Relaxed structures: Li4In3GaSe8

In Li4In3GaSe8, every In atom was replaced by Y or Tl. Each began in the structure of Li4In3GaSe8, and the atoms and the lattice relaxed within its symmetry.

Li4Tl3GaSe8 (R3m), held on the lattice of Li4In3GaSe8, relaxed in PBE (VASP):
{"group": "R3m", "cell": {"a": 8.364, "c": 20.837}, "sites": [["Ga", "3a", 0, 0, 0.0031], ["Li", "3a", 0, 0, 0.4905], ["Li", "9b", 0.1719, 0.3438, 0.8216], ["Se", "3a", 0, 0, 0.1148], ["Se", "3a", 0, 0, 0.6169], ["Se", "9b", 0.0168, 0.5084, 0.6185], ["Se", "9b", 0.1675, 0.3349, 0.4706], ["Tl", "9b", 0.1673, 0.3346, 0.3475]]}
